Relaxed structures: Zr5Co2Ga

In Zr5Co2Ga, one Ga atom in 4 was replaced by Al, Zn or Sn. All runs used one cell of 32 atoms, in which the atoms and the lattice relaxed.

Zr5Co2Ga (I4/mcm), relaxed in r2SCAN+rVV10 (our DFT code):
{"group": "I4/mcm", "cell": {"a": 7.169, "c": 11.578}, "sites": [["Co", "8h", 0.1286, 0.3714, 0.5], ["Ga", "4a", 0, 0, 0.25], ["Zr", "4c", 0, 0, 0], ["Zr", "16l", 0.1589, 0.3411, 0.1402]]}

Zr5Co2Ga (I4/mcm), relaxed in MS-PBEl (VASP):
{"group": "I4/mcm", "cell": {"a": 7.156, "c": 11.717}, "sites": [["Co", "8h", 0.1279, 0.3721, 0.5], ["Ga", "4a", 0, 0, 0.25], ["Zr", "4c", 0, 0, 0], ["Zr", "16l", 0.1592, 0.3408, 0.1396]]}

Zr5Co2Ga (I4/mcm), relaxed in HSE06 (our DFT code):
{"group": "I4/mcm", "cell": {"a": 7.268, "c": 11.356}, "sites": [["Co", "8h", 0.1281, 0.3719, 0.5], ["Ga", "4a", 0, 0, 0.25], ["Zr", "4c", 0, 0, 0], ["Zr", "16l", 0.157, 0.343, 0.1383]]}

Al substituting for Ga in Zr5Co2Ga (I4/mcm), 1 in 4, relaxed in r2SCAN (our DFT code):
{"group": "P422", "cell": {"a": 7.199, "c": 11.646}, "sites": [["Al", "1b", 0, 0, 0.5], ["Co", "8p", 0.1289, 0.3717, 0.2496], ["Ga", "1a", 0, 0, 0], ["Ga", "1c", 0.5, 0.5, 0], ["Ga", "1d", 0.5, 0.5, 0.5], ["Zr", "2g", 0, 0, 0.2483], ["Zr", "2h", 0.5, 0.5, 0.2498], ["Zr", "8p", 0.1591, 0.3416, 0.8899], ["Zr", "8p", 0.1598, 0.3421, 0.6109]]}

Al substituting for Ga in Zr5Co2Ga (I4/mcm), 1 in 4, relaxed in PBEsol (our DFT code):
{"group": "P422", "cell": {"a": 7.084, "c": 11.649}, "sites": [["Al", "1b", 0, 0, 0.5], ["Co", "8p", 0.1272, 0.3731, 0.2495], ["Ga", "1a", 0, 0, 0], ["Ga", "1c", 0.5, 0.5, 0], ["Ga", "1d", 0.5, 0.5, 0.5], ["Zr", "2g", 0, 0, 0.2488], ["Zr", "2h", 0.5, 0.5, 0.2493], ["Zr", "8p", 0.1597, 0.3406, 0.8915], ["Zr", "8p", 0.1609, 0.3419, 0.6096]]}

Al substituting for Ga in Zr5Co2Ga (I4/mcm), 1 in 4, relaxed in r2SCAN+rVV10 (our DFT code):
{"group": "P422", "cell": {"a": 7.175, "c": 11.603}, "sites": [["Al", "1b", 0, 0, 0.5], ["Co", "8p", 0.1289, 0.3718, 0.2495], ["Ga", "1a", 0, 0, 0], ["Ga", "1c", 0.5, 0.5, 0], ["Ga", "1d", 0.5, 0.5, 0.5], ["Zr", "2g", 0, 0, 0.2483], ["Zr", "2h", 0.5, 0.5, 0.2498], ["Zr", "8p", 0.1591, 0.3415, 0.8904], ["Zr", "8p", 0.1599, 0.3421, 0.6105]]}

Al substituting for Ga in Zr5Co2Ga (I4/mcm), 1 in 4, relaxed in MS-PBEl (VASP):
{"group": "P422", "cell": {"a": 7.166, "c": 11.736}, "sites": [["Al", "1b", 0, 0, 0.5], ["Co", "8p", 0.1281, 0.3725, 0.2495], ["Ga", "1a", 0, 0, 0], ["Ga", "1c", 0.5, 0.5, 0], ["Ga", "1d", 0.5, 0.5, 0.5], ["Zr", "2g", 0, 0, 0.2489], ["Zr", "2h", 0.5, 0.5, 0.2494], ["Zr", "8p", 0.1592, 0.3411, 0.8898], ["Zr", "8p", 0.1604, 0.3422, 0.6113]]}

Al substituting for Ga in Zr5Co2Ga (I4/mcm), 1 in 4, relaxed in HSE06 (our DFT code):
{"group": "P422", "cell": {"a": 7.273, "c": 11.376}, "sites": [["Al", "1b", 0, 0, 0.5], ["Co", "8p", 0.1283, 0.3724, 0.2497], ["Ga", "1a", 0, 0, 0], ["Ga", "1c", 0.5, 0.5, 0], ["Ga", "1d", 0.5, 0.5, 0.5], ["Zr", "2g", 0, 0, 0.2481], ["Zr", "2h", 0.5, 0.5, 0.2501], ["Zr", "8p", 0.1571, 0.3438, 0.8885], ["Zr", "8p", 0.1575, 0.3437, 0.6122]]}

Zn substituting for Ga in Zr5Co2Ga (I4/mcm), 1 in 4, relaxed in r2SCAN (our DFT code):
{"group": "P422", "cell": {"a": 7.194, "c": 11.599}, "sites": [["Co", "8p", 0.128, 0.3708, 0.2509], ["Ga", "1a", 0, 0, 0], ["Ga", "1c", 0.5, 0.5, 0], ["Ga", "1d", 0.5, 0.5, 0.5], ["Zn", "1b", 0, 0, 0.5], ["Zr", "2g", 0, 0, 0.2507], ["Zr", "2h", 0.5, 0.5, 0.2508], ["Zr", "8p", 0.1587, 0.3414, 0.6102], ["Zr", "8p", 0.1588, 0.3412, 0.8899]]}

Zn substituting for Ga in Zr5Co2Ga (I4/mcm), 1 in 4, relaxed in PBEsol (our DFT code):
{"group": "P422", "cell": {"a": 7.078, "c": 11.601}, "sites": [["Co", "8p", 0.1261, 0.3723, 0.2511], ["Ga", "1a", 0, 0, 0], ["Ga", "1c", 0.5, 0.5, 0], ["Ga", "1d", 0.5, 0.5, 0.5], ["Zn", "1b", 0, 0, 0.5], ["Zr", "2g", 0, 0, 0.2502], ["Zr", "2h", 0.5, 0.5, 0.2508], ["Zr", "8p", 0.1596, 0.3406, 0.6085], ["Zr", "8p", 0.1597, 0.3405, 0.8915]]}

Zn substituting for Ga in Zr5Co2Ga (I4/mcm), 1 in 4, relaxed in r2SCAN+rVV10 (our DFT code):
{"group": "P422", "cell": {"a": 7.169, "c": 11.558}, "sites": [["Co", "8p", 0.1279, 0.3709, 0.2509], ["Ga", "1a", 0, 0, 0], ["Ga", "1c", 0.5, 0.5, 0], ["Ga", "1d", 0.5, 0.5, 0.5], ["Zn", "1b", 0, 0, 0.5], ["Zr", "2g", 0, 0, 0.2507], ["Zr", "2h", 0.5, 0.5, 0.2508], ["Zr", "8p", 0.1587, 0.3413, 0.6096], ["Zr", "8p", 0.1589, 0.3411, 0.8903]]}

Zn substituting for Ga in Zr5Co2Ga (I4/mcm), 1 in 4, relaxed in MS-PBEl (VASP):
{"group": "P422", "cell": {"a": 7.161, "c": 11.689}, "sites": [["Co", "8p", 0.127, 0.3714, 0.2507], ["Ga", "1a", 0, 0, 0], ["Ga", "1c", 0.5, 0.5, 0], ["Ga", "1d", 0.5, 0.5, 0.5], ["Zn", "1b", 0, 0, 0.5], ["Zr", "2g", 0, 0, 0.2504], ["Zr", "2h", 0.5, 0.5, 0.2507], ["Zr", "8p", 0.1591, 0.3411, 0.6105], ["Zr", "8p", 0.1592, 0.3408, 0.8898]]}

Zn substituting for Ga in Zr5Co2Ga (I4/mcm), 1 in 4, relaxed in HSE06 (our DFT code):
{"group": "P422", "cell": {"a": 7.268, "c": 11.351}, "sites": [["Co", "8p", 0.1277, 0.3712, 0.2505], ["Ga", "1a", 0, 0, 0], ["Ga", "1c", 0.5, 0.5, 0], ["Ga", "1d", 0.5, 0.5, 0.5], ["Zn", "1b", 0, 0, 0.5], ["Zr", "2g", 0, 0, 0.25], ["Zr", "2h", 0.5, 0.5, 0.2505], ["Zr", "8p", 0.1568, 0.3432, 0.8887], ["Zr", "8p", 0.1568, 0.3437, 0.6121]]}

Sn substituting for Ga in Zr5Co2Ga (I4/mcm), 1 in 4, relaxed in r2SCAN (our DFT code):
{"group": "P422", "cell": {"a": 7.204, "c": 11.758}, "sites": [["Co", "8p", 0.1299, 0.3714, 0.247], ["Ga", "1a", 0, 0, 0], ["Ga", "1c", 0.5, 0.5, 0], ["Ga", "1d", 0.5, 0.5, 0.5], ["Sn", "1b", 0, 0, 0.5], ["Zr", "2g", 0, 0, 0.2425], ["Zr", "2h", 0.5, 0.5, 0.2458], ["Zr", "8p", 0.1592, 0.3424, 0.8909], ["Zr", "8p", 0.1626, 0.3462, 0.6145]]}

Sn substituting for Ga in Zr5Co2Ga (I4/mcm), 1 in 4, relaxed in PBEsol (our DFT code):
{"group": "P422", "cell": {"a": 7.08, "c": 11.782}, "sites": [["Co", "8p", 0.1282, 0.3726, 0.2473], ["Ga", "1a", 0, 0, 0], ["Ga", "1c", 0.5, 0.5, 0], ["Ga", "1d", 0.5, 0.5, 0.5], ["Sn", "1b", 0, 0, 0.5], ["Zr", "2g", 0, 0, 0.2435], ["Zr", "2h", 0.5, 0.5, 0.2447], ["Zr", "8p", 0.1596, 0.3413, 0.8925], ["Zr", "8p", 0.1638, 0.3461, 0.613]]}

Sn substituting for Ga in Zr5Co2Ga (I4/mcm), 1 in 4, relaxed in r2SCAN+rVV10 (our DFT code):
{"group": "P422", "cell": {"a": 7.182, "c": 11.705}, "sites": [["Co", "8p", 0.1299, 0.3714, 0.2472], ["Ga", "1a", 0, 0, 0], ["Ga", "1c", 0.5, 0.5, 0], ["Ga", "1d", 0.5, 0.5, 0.5], ["Sn", "1b", 0, 0, 0.5], ["Zr", "2g", 0, 0, 0.2427], ["Zr", "2h", 0.5, 0.5, 0.246], ["Zr", "8p", 0.1592, 0.3423, 0.8913], ["Zr", "8p", 0.1626, 0.3462, 0.6138]]}

Sn substituting for Ga in Zr5Co2Ga (I4/mcm), 1 in 4, relaxed in MS-PBEl (VASP):
{"group": "P422", "cell": {"a": 7.15, "c": 11.906}, "sites": [["Co", "8p", 0.1293, 0.3718, 0.2471], ["Ga", "1a", 0, 0, 0], ["Ga", "1c", 0.5, 0.5, 0], ["Ga", "1d", 0.5, 0.5, 0.5], ["Sn", "1b", 0, 0, 0.5], ["Zr", "2g", 0, 0, 0.2431], ["Zr", "2h", 0.5, 0.5, 0.2446], ["Zr", "8p", 0.1592, 0.3417, 0.891], ["Zr", "8p", 0.1632, 0.3456, 0.6151]]}

Sn substituting for Ga in Zr5Co2Ga (I4/mcm), 1 in 4, relaxed in HSE06 (our DFT code):
{"group": "P422", "cell": {"a": 7.282, "c": 11.461}, "sites": [["Co", "8p", 0.129, 0.3729, 0.248], ["Ga", "1a", 0, 0, 0], ["Ga", "1c", 0.5, 0.5, 0], ["Ga", "1d", 0.5, 0.5, 0.5], ["Sn", "1b", 0, 0, 0.5], ["Zr", "2g", 0, 0, 0.2428], ["Zr", "2h", 0.5, 0.5, 0.2479], ["Zr", "8p", 0.1575, 0.3447, 0.889], ["Zr", "8p", 0.1598, 0.3475, 0.6148]]}
